Computed properties of BaCoSn3 (I4mm)

BaCoSn3 was built from BaPdSn3 (I4mm) by replacing Pd by Co.

How was it computed?
The geometry is from r2SCAN (VASP, 520 eV cutoff) under symmetry constraints. Values from PBEsol (VASP) and the machine-learned potential SevenNet-l3i5 follow a separate relaxation.

Computing times, on virtual CPUs of a shared Intel Xeon server
Method | k-points | One run
r2SCAN (VASP) | 9×9×9 | not given
r2SCAN (GPAW) | 9×9×9 | 4.4 min on 8 CPUs
PBEsol (VASP) | 9×9×9 | not given
MS1 (VASP) | 9×9×9 | not given
SevenNet-l3i5 | n/a | under 1 s on 1 CPU
PBEsol+DMFT (w2dynamics) | 8×8×8 | not given
One run is the wall time to compute the 5-atom cell from scratch, at fixed geometry with those k-points, plus any analysis of its bands, orbitals and charges, which differs between methods. DMFT's k-points and times are for primitive cells, which can have fewer atoms, and one run covers its bands and all the iterations of its loop.

The properties listed below are for a state with no moment on Co. The density of states is a broadened average over interpolated bands, and can be 20% or more from the value at the Fermi level itself.

Where are the atoms?
The crystal is tetragonal (I4mm). Its primitive cell in extended XYZ format, in Å:
5
Lattice="-4.7977 0 0 0 4.7977 0 2.3988 -2.3988 -5.5016" pbc="T T T"
Co -2.399 2.399 -1.719
Sn 0 0 -4.733
Sn -2.399 0 -2.657
Sn 0 2.399 -2.657
Ba -2.399 2.399 -5.423

What does the calculation predict?
Method | Formation energy (eV/atom) | Volume per atom (Å³) | Bulk modulus (GPa) | Density of states at E_F (states/eV per atom)
r2SCAN | −0.346 | 25.33 | n/a | 0.49
PBEsol | −0.457 | 24.50 | n/a | 0.49
SevenNet-l3i5 | −0.389 | 26.16 | 59 | n/a

It has no band gap in r2SCAN, and the states at the Fermi level are mainly Co d and Sn p. Dynamical mean-field theory (PBEsol+DMFT in w2dynamics; U = 7.3 eV and J = 0.88 eV on Co d) describes the paramagnet at 600 K. Such results depend on U and J. The paramagnet is a Fermi liquid. It has a mass enhancement of 1.3 and no large unscreened d moment.

What is known of its stability?
At 0 K, SevenNet-l3i5 finds no imaginary vibration in a supercell of 40 atoms.